Relaxed structures: Ta2NbWC3

Films of Ta2NbWC3 with (11-20) faces were cut to different thicknesses. Each has the bulk's composition, and bare surfaces. Indices refer to the conventional cell of the ordered crystal (R3m). The in-plane lattice was held at the bulk's, and all atoms relaxed.

The (11-20) surface of Ta2NbWC3 (R3m), 4.6 Å film, relaxed in r2SCAN:
21
Lattice="10.2429 0.0012 0 -0.9418 5.2948 0 0 0 16.0893" pbc="T T F"
C 9.489 2.626 6.445
C 5.229 0.082 6.501
C 2.072 2.973 6.513
Nb 3.675 1.595 6.588
Ta 5.777 4.021 6.658
Ta 0.464 4.255 6.656
W 8.738 0.811 6.861
C 2.644 0.495 8.045
Ta 6.256 1.189 8.045
Ta 1.009 1.858 8.045
C 4.705 2.701 8.045
W 8.302 3.322 8.045
Nb 3.128 4.215 8.045
C 9.266 5.157 8.045
W 8.738 0.811 9.229
Ta 5.777 4.021 9.432
Ta 0.464 4.255 9.433
Nb 3.675 1.595 9.502
C 5.229 0.082 9.588
C 9.489 2.626 9.644
C 2.072 2.973 9.576

The (11-20) surface of Ta2NbWC3 (R3m), 4.6 Å film, relaxed in PBEsol:
21
Lattice="10.1844 -0.0001 0 -0.9371 5.2682 0 0 0 16.0893" pbc="T T F"
C 5.201 0.073 6.505
C 9.447 2.613 6.454
C 2.057 2.967 6.516
Nb 3.645 1.58 6.602
Ta 5.754 3.977 6.665
Ta 0.461 4.27 6.661
W 8.694 0.803 6.851
C 2.61 0.48 8.045
Ta 6.218 1.17 8.045
Ta 0.991 1.861 8.045
C 4.68 2.683 8.045
W 8.256 3.306 8.045
Nb 3.109 4.188 8.045
C 9.206 5.138 8.045
W 8.694 0.803 9.238
Ta 5.754 3.977 9.425
Ta 0.461 4.27 9.428
Nb 3.645 1.58 9.488
C 5.201 0.073 9.584
C 9.447 2.613 9.635
C 2.057 2.967 9.573

The (11-20) surface of Ta2NbWC3 (R3m), 6.2 Å film, relaxed in r2SCAN:
28
Lattice="10.2429 0.0012 0 -0.9418 5.2948 0 0 0 17.6339" pbc="T T F"
C 9.537 2.501 6.438
C 5.272 0.118 6.512
C 2.064 3.029 6.499
Nb 3.624 1.599 6.634
Ta 5.861 4.038 6.567
Ta 0.442 4.259 6.598
W 8.707 0.759 6.868
C 2.518 0.426 7.934
Ta 0.923 1.892 8.037
C 4.753 2.739 7.951
W 8.343 3.294 7.963
Nb 3.184 4.233 7.952
C 9.162 5.212 8.037
Ta 6.25 1.227 8.063
C 9.633 2.565 9.597
Ta 5.779 3.874 9.571
Ta 0.452 4.539 9.597
C 5.224 0.091 9.683
W 8.814 0.647 9.671
Nb 3.655 1.586 9.682
C 2.047 3.073 9.7
W 8.236 3.407 10.766
Ta 0.913 1.611 11.036
Nb 3.153 4.247 11
C 2.535 0.382 11.135
Ta 6.332 1.39 11.067
C 4.801 2.765 11.122
C 9.067 5.148 11.196

The (11-20) surface of Ta2NbWC3 (R3m), 6.2 Å film, relaxed in PBEsol:
28
Lattice="10.1844 -0.0001 0 -0.9371 5.2682 0 0 0 17.6339" pbc="T T F"
C 5.246 0.11 6.515
C 9.493 2.493 6.451
C 2.042 3.02 6.506
Nb 3.607 1.597 6.647
Ta 5.817 3.986 6.583
Ta 0.43 4.284 6.611
W 8.676 0.738 6.849
C 2.501 0.423 7.953
Ta 0.914 1.885 8.038
C 4.725 2.719 7.976
W 8.3 3.274 7.964
Nb 3.153 4.214 7.967
Ta 6.222 1.208 8.065
C 9.109 5.187 8.059
C 9.577 2.553 9.575
Ta 5.754 3.842 9.569
Ta 0.445 4.519 9.596
C 5.193 0.085 9.658
W 8.768 0.64 9.67
Nb 3.621 1.58 9.667
C 2.033 3.058 9.681
W 8.207 3.372 10.785
Ta 0.899 1.649 11.023
Nb 3.139 4.231 10.987
C 2.51 0.386 11.128
Ta 6.285 1.352 11.051
C 4.777 2.745 11.119
C 9.024 5.127 11.183

The (11-20) surface of Ta2NbWC3 (R3m), 7.7 Å film, relaxed in r2SCAN:
35
Lattice="10.2429 0.0012 0 -0.9418 5.2948 0 0 0 19.1786" pbc="T T F"
C 5.273 0.097 6.497
C 9.479 2.544 6.457
C 2.066 3.024 6.459
Nb 3.618 1.592 6.614
Ta 5.835 4.002 6.585
Ta 0.416 4.285 6.621
W 8.713 0.749 6.862
Nb 3.15 4.22 7.949
C 2.54 0.452 7.952
Ta 6.292 1.182 8.021
Ta 0.925 1.927 7.998
C 4.766 2.716 7.959
W 8.334 3.298 8.044
C 9.205 5.195 8.039
C 5.22 0.056 9.589
W 8.842 0.662 9.589
Nb 3.691 1.581 9.589
C 9.587 2.628 9.589
C 2.037 3.06 9.589
Ta 5.783 3.877 9.589
Ta 0.454 4.558 9.589
W 8.334 3.298 11.134
C 9.205 5.195 11.14
C 2.54 0.452 11.226
Ta 6.292 1.182 11.158
Ta 0.925 1.927 11.181
C 4.766 2.716 11.219
Nb 3.15 4.22 11.229
W 8.713 0.749 12.317
Nb 3.618 1.592 12.564
Ta 5.835 4.002 12.593
Ta 0.416 4.285 12.557
C 5.273 0.097 12.682
C 9.479 2.544 12.722
C 2.066 3.024 12.72

The (11-20) surface of Ta2NbWC3 (R3m), 7.7 Å film, relaxed in PBEsol:
35
Lattice="10.1844 -0.0001 0 -0.9371 5.2682 0 0 0 19.1786" pbc="T T F"
C 5.249 0.089 6.51
C 9.439 2.535 6.467
C 2.036 3.015 6.468
Nb 3.595 1.58 6.635
Ta 5.805 3.952 6.604
Ta 0.409 4.313 6.633
W 8.682 0.737 6.833
C 2.516 0.443 7.979
Ta 6.262 1.161 8.034
Ta 0.909 1.92 8.014
C 4.739 2.692 7.983
W 8.297 3.286 8.045
Nb 3.129 4.192 7.971
C 9.141 5.186 8.06
C 5.187 0.041 9.589
W 8.784 0.665 9.589
Nb 3.656 1.566 9.589
C 9.546 2.608 9.589
C 2.036 3.059 9.589
Ta 5.745 3.834 9.589
Ta 0.454 4.555 9.589
Ta 6.262 1.161 11.144
W 8.297 3.286 11.134
C 9.141 5.186 11.118
C 2.516 0.443 11.2
Ta 0.909 1.92 11.164
C 4.739 2.692 11.196
Nb 3.129 4.192 11.207
W 8.682 0.737 12.346
Nb 3.595 1.58 12.544
Ta 0.409 4.313 12.546
Ta 5.805 3.952 12.574
C 5.249 0.089 12.669
C 9.439 2.535 12.712
C 2.036 3.015 12.71
